Crystal record: PdNi5Te8 (F-43m)

This crystal was derived from PdNi5Se8 (F-43m) by replacing Se by Te.

How was it computed?
The geometry is from r2SCAN (VASP, 450 eV cutoff) under symmetry constraints. Single-point runs followed with the hybrid HSE06 (VASP). Values from PBEsol (VASP) and the machine-learned potential MACE-MPA-0 follow a separate relaxation.

Computing times, on virtual CPUs of a shared Intel Xeon server
Method | k-points | One run
r2SCAN (VASP) | 6×6×6 | not given
PBEsol (VASP) | 6×6×6 | not given
mBEEF (VASP) | 6×6×6 | not given
HSE06 (VASP) | 6×6×6 | not given
MACE-MPA-0 | n/a | under 1 s on 1 CPU
PBEsol+DMFT (w2dynamics) | 6×6×6 | 16 min on 8 CPUs
One run is the wall time to compute the 14-atom cell from scratch, at fixed geometry with those k-points, plus any analysis of its bands, orbitals and charges, which differs between methods. HSE06 (VASP) takes its exact exchange from every second k-point along each axis. DMFT's k-points and times are for primitive cells, which can have fewer atoms, and one run covers its bands and all the iterations of its loop.

The properties listed below are for a state with no moment on Ni. HSE06 tends to make a metal's bands too wide and its moments too large, so a GGA is often nearer to measurement. The density of states is a broadened average over interpolated bands, and can be 20% or more from the value at the Fermi level itself.

Where are the atoms?
The crystal is cubic (F-43m). Its primitive cell in extended XYZ format, in Å:
14
Lattice="0 5.3829 5.3829 5.3829 0 5.3829 5.3829 5.3829 0" pbc="T T T"
Ni 0 0 0
Ni 6.734 6.734 6.734
Ni 6.734 4.032 4.032
Ni 4.032 4.032 6.734
Ni 4.032 6.734 4.032
Te 4.178 4.178 4.178
Te 4.178 6.588 6.588
Te 6.588 6.588 4.178
Te 6.588 4.178 6.588
Te 9.331 9.331 9.331
Te 9.331 6.818 6.818
Te 6.818 6.818 9.331
Te 6.818 9.331 6.818
Pd 2.691 2.691 2.691

What is known of its stability?
At 0 K, MACE-MPA-0 finds no imaginary vibration at the zone centre.

What does the calculation predict?
Property | r2SCAN | HSE06 | PBEsol | MACE-MPA-0
Formation energy (eV/atom) | −0.253 | n/a | −0.253 | −0.263
Volume per atom (Å³) | 22.28 | n/a | 21.63 | 22.57
Bulk modulus (GPa) | n/a | n/a | n/a | 75
Density of states within 0.4 eV of E_F (states/eV per atom) | 0.58 | 0.43 | 0.59 | n/a

It has no band gap in r2SCAN, and the states at the Fermi level are mainly Ni d and Te p. It has none in HSE06 either. Dynamical mean-field theory (PBEsol+DMFT in w2dynamics; U = 8.5 eV and J = 0.93 eV on Ni d; U = 5.1 eV and J = 0.7 eV on Pd d; a static U of 2 eV on Te p) describes the paramagnet at 600 K. Such results depend on U and J, and some true Mott insulators stay metals. The paramagnet is a Fermi liquid. It has a mass enhancement of 1.2 and no large unscreened d moment.